Crystal record: ZrCd3 (I4/mmm)

This crystal was built from ZrAl3 (I4/mmm) by replacing Al by Cd.

The geometry is from r2SCAN (VASP, 450 eV cutoff) under symmetry constraints. Values from PBEsol (VASP) and the machine-learned potential PET-OMAD-S follow a separate relaxation.

Computing times, on virtual CPUs of a shared server
Method | k-points | One run
r2SCAN (VASP) | 9×9×9 | not given
r2SCAN (GPAW) | 9×9×9 | 18 min on 8 CPUs
PBEsol (VASP) | 9×9×9 | not given
revTPSS (VASP) | 9×9×9 | not given
PET-OMAD-S | n/a | under 1 s on 1 CPU
One run is the wall time to compute the 8-atom cell from scratch, at fixed geometry with those k-points, plus any analysis of its bands, orbitals and charges, which differs between methods.

The density of states is a broadened average over interpolated bands, and can be 20% or more from the value at the Fermi level itself.

The crystal is tetragonal (I4/mmm). Its primitive cell in POSCAR format:
ZrCd3
1.0
0 -4.5 0
-4.5 0 0
2.25 -2.25 -8.3269
Cd Zr
6 2
Direct
0 0.5 0
0.5 0 0
0.25 0.25 0.5
0.75 0.75 0.5
0.3693 0.6307 0.2613
0.6307 0.3693 0.7387
0.1248 0.8752 0.7505
0.8752 0.1248 0.2495

Property | r2SCAN | PBEsol | PET-OMAD-S
Formation energy (eV/atom) | −0.088 | −0.099 | −0.098
Volume per atom (Å³) | 21.08 | 20.43 | 20.44
Bulk modulus (GPa) | n/a | n/a | 82
Density of states at E_F (states/eV per atom) | 0.43 | 0.45 | n/a

It has no band gap in r2SCAN, and the states at the Fermi level are mainly Zr d.

At 0 K, PET-OMAD-S finds no imaginary vibration in a supercell of 32 atoms.